Sc4InAlGa2N8 (P2/m)

Sc4InAlGa2N8 was derived from Sc4InAl3N8 (P2/m; itself made from ScN by substitution) by replacing 66.7% of the Al by Ga in an ordered pattern.

How was it computed?
Structure relaxed by PBEsol in a DFT program. Also run on that structure: the hybrid r2SCAN0. Relaxed separately: the machine-learned potential PET-OMAD-S.

Computing times, on virtual CPUs of a shared Intel Xeon (Granite Rapids) server
Method | k-points | One run
PBEsol | 5×8×3 | 70 s on 1 CPU
r2SCAN | 5×8×3 | 65 s on 1 CPU
r2SCAN0 | 3×5×2 | 3.8 min on 2 CPUs
PET-OMAD-S | n/a | under 1 s on 1 CPU
One run is the wall time to compute the 16-atom cell from scratch, at fixed geometry with those k-points, plus any analysis of its bands, orbitals and charges, which differs between methods.

Where are the atoms?
The crystal is monoclinic (P2/m). Its primitive cell in extended XYZ format, in Å:
16
Lattice="5.4413 0 0.0493 0 3.0883 0 -1.7208 0 10.1586" pbc="T T T"
N 1.666 0 1.16
N 4.54 1.544 1.309
N 2.856 1.544 3.675
N 0.031 0 3.8
N 3.689 0 6.408
N 0.864 1.544 6.533
N -0.82 1.544 8.899
N 2.055 0 9.048
Al 0 0 0
Ga 3.759 0 2.556
Ga -0.038 0 7.652
Sc 2.721 1.544 0.025
Sc 0.938 1.544 2.482
Sc -0.86 1.544 5.079
Sc 2.782 1.544 7.726
In 1.86 0 5.104

What is known of its stability?
At 0 K, PBEsol finds no imaginary vibration at the zone centre.

What does the calculation predict?
Property | Method and value
Band gap (eV) | PBEsol gives 0.78, r2SCAN0 gives 3.06
Formation energy (eV/atom) | PBEsol gives −1.116, PET-OMAD-S gives −1.144
Volume per atom (Å³) | PBEsol gives 10.69, PET-OMAD-S gives 10.68
Bulk modulus (GPa) | PBEsol gives 188, PET-OMAD-S gives 180
Harmonic-mean electron mass (m_e) | PBEsol gives 0.384
Harmonic-mean hole mass (m_e) | PBEsol gives 0.27

In PBEsol the gap is indirect; the valence edge is mainly N p; the conduction edge is mainly Ga s and In s.